Relaxed structures: Ga2AsSb

In Ga2AsSb, every Sb atom was replaced by P or Bi. Each began in the structure of Ga2AsSb, and the atoms and the lattice relaxed within its symmetry.

Ga2AsBi (P-4m2), relaxed in PBE (ABINIT):
{"group": "P-4m2", "cell": {"a": 4.307, "c": 6.142}, "sites": [["As", "1b", 0.5, 0.5, 0], ["Bi", "1d", 0, 0, 0.5], ["Ga", "2g", 0, 0.5, 0.775]]}

Ga2AsBi (P-4m2), held on the lattice of Ga2AsSb, relaxed in PBE (ABINIT):
{"group": "P-4m2", "cell": {"a": 4.236, "c": 5.988}, "sites": [["As", "1b", 0.5, 0.5, 0], ["Bi", "1d", 0, 0, 0.5], ["Ga", "2g", 0, 0.5, 0.7753]]}
